Relaxed structures: Pt3Sn4

One point defect at a time was put into Pt3Sn4: Sn vacancy (7-fold site); Sn vacancy (6-fold site); Pt vacancy (next to 1 Pt and 7 Sn). The perfect cell has 28 atoms. Its lattice was held, and the atoms relaxed.

Pt3Sn4 (R-3m), relaxed in PBEsol:
{"group": "R-3m", "cell": {"a": 4.284, "c": 27.763}, "sites": [["Pt", "3a", 0, 0, 0], ["Pt", "6c", 0, 0, 0.0983], ["Sn", "6c", 0, 0, 0.2], ["Sn", "6c", 0, 0, 0.3794]]}

A neutral Sn vacancy (7-fold site) in Pt3Sn4 (R-3m), 28-atom cell, relaxed in r2SCAN:
{"group": "R3m", "cell": {"a": 8.594, "c": 27.92}, "sites": [["Pt", "3a", 0, 0, 0.0046], ["Pt", "3a", 0, 0, 0.1013], ["Pt", "3a", 0, 0, 0.9069], ["Pt", "9b", 0.0102, 0.5051, 0.0971], ["Pt", "9b", 0.1689, 0.3378, 0.3322], ["Pt", "9b", 0.1701, 0.3402, 0.2334], ["Sn", "3a", 0, 0, 0.2017], ["Sn", "3a", 0, 0, 0.3763], ["Sn", "3a", 0, 0, 0.6163], ["Sn", "9b", 0.0034, 0.5017, 0.6221], ["Sn", "9b", 0.0078, 0.5039, 0.3833], ["Sn", "9b", 0.1675, 0.3349, 0.1347], ["Sn", "9b", 0.1785, 0.3571, 0.5282]]}

A neutral Sn vacancy (7-fold site) in Pt3Sn4 (R-3m), 28-atom cell, relaxed in PBEsol:
{"group": "R3m", "cell": {"a": 8.568, "c": 27.763}, "sites": [["Pt", "3a", 0, 0, 0.0046], ["Pt", "3a", 0, 0, 0.101], ["Pt", "3a", 0, 0, 0.9073], ["Pt", "9b", 0.0093, 0.5046, 0.0968], ["Pt", "9b", 0.169, 0.338, 0.3322], ["Pt", "9b", 0.1704, 0.3408, 0.2337], ["Sn", "3a", 0, 0, 0.202], ["Sn", "3a", 0, 0, 0.3765], ["Sn", "3a", 0, 0, 0.6167], ["Sn", "9b", 0.0028, 0.5014, 0.622], ["Sn", "9b", 0.0076, 0.5038, 0.3831], ["Sn", "9b", 0.1676, 0.3351, 0.1345], ["Sn", "9b", 0.1787, 0.3574, 0.5283]]}

A neutral Sn vacancy (6-fold site) in Pt3Sn4 (R-3m), 28-atom cell, relaxed in r2SCAN:
{"group": "R3m", "cell": {"a": 8.594, "c": 27.92}, "sites": [["Pt", "3a", 0, 0, 0.4017], ["Pt", "3a", 0, 0, 0.4997], ["Pt", "3a", 0, 0, 0.5964], ["Pt", "9b", 0.0139, 0.507, 0.5002], ["Pt", "9b", 0.0141, 0.5071, 0.4017], ["Pt", "9b", 0.1688, 0.3376, 0.9328], ["Sn", "3a", 0, 0, 0.3035], ["Sn", "3a", 0, 0, 0.6959], ["Sn", "3a", 0, 0, 0.8812], ["Sn", "9b", 0.0087, 0.5044, 0.7034], ["Sn", "9b", 0.0091, 0.5046, 0.8758], ["Sn", "9b", 0.1669, 0.3338, 0.6327], ["Sn", "9b", 0.1671, 0.3342, 0.4537]]}

A neutral Sn vacancy (6-fold site) in Pt3Sn4 (R-3m), 28-atom cell, relaxed in PBEsol:
{"group": "R3m", "cell": {"a": 8.568, "c": 27.763}, "sites": [["Pt", "3a", 0, 0, 0.096], ["Pt", "3a", 0, 0, 0.9019], ["Pt", "3a", 0, 0, 0.9997], ["Pt", "9b", 0.0134, 0.5067, 0.0002], ["Pt", "9b", 0.014, 0.507, 0.9021], ["Pt", "9b", 0.1689, 0.3378, 0.4324], ["Sn", "3a", 0, 0, 0.1959], ["Sn", "3a", 0, 0, 0.3812], ["Sn", "3a", 0, 0, 0.8033], ["Sn", "9b", 0.009, 0.5045, 0.2035], ["Sn", "9b", 0.0091, 0.5045, 0.3759], ["Sn", "9b", 0.1669, 0.3337, 0.1326], ["Sn", "9b", 0.1669, 0.3338, 0.9538]]}

A neutral Pt vacancy (next to 1 Pt and 7 Sn) in Pt3Sn4 (R-3m), 28-atom cell, relaxed in r2SCAN:
{"group": "R3m", "cell": {"a": 8.594, "c": 27.92}, "sites": [["Pt", "3a", 0, 0, 0.0992], ["Pt", "3a", 0, 0, 0.9961], ["Pt", "9b", 0.0001, 0.5, 0.9007], ["Pt", "9b", 0.0003, 0.5002, 0.0972], ["Pt", "9b", 0.1668, 0.3337, 0.3329], ["Sn", "3a", 0, 0, 0.1987], ["Sn", "3a", 0, 0, 0.378], ["Sn", "3a", 0, 0, 0.6193], ["Sn", "3a", 0, 0, 0.8012], ["Sn", "9b", 0.1667, 0.3334, 0.9549], ["Sn", "9b", 0.169, 0.3379, 0.7135], ["Sn", "9b", 0.17, 0.3399, 0.1344], ["Sn", "9b", 0.1768, 0.3536, 0.5351]]}

A neutral Pt vacancy (next to 1 Pt and 7 Sn) in Pt3Sn4 (R-3m), 28-atom cell, relaxed in PBEsol:
{"group": "R3m", "cell": {"a": 8.568, "c": 27.763}, "sites": [["Pt", "3a", 0, 0, 0.0988], ["Pt", "3a", 0, 0, 0.996], ["Pt", "9b", 0.0006, 0.5003, 0.0971], ["Pt", "9b", 0.1669, 0.3339, 0.3329], ["Pt", "9b", 0.167, 0.3339, 0.2342], ["Sn", "3a", 0, 0, 0.1989], ["Sn", "3a", 0, 0, 0.3782], ["Sn", "3a", 0, 0, 0.619], ["Sn", "3a", 0, 0, 0.7998], ["Sn", "9b", 0.1668, 0.3336, 0.9548], ["Sn", "9b", 0.1691, 0.3383, 0.7132], ["Sn", "9b", 0.1702, 0.3404, 0.1346], ["Sn", "9b", 0.1789, 0.3579, 0.5358]]}
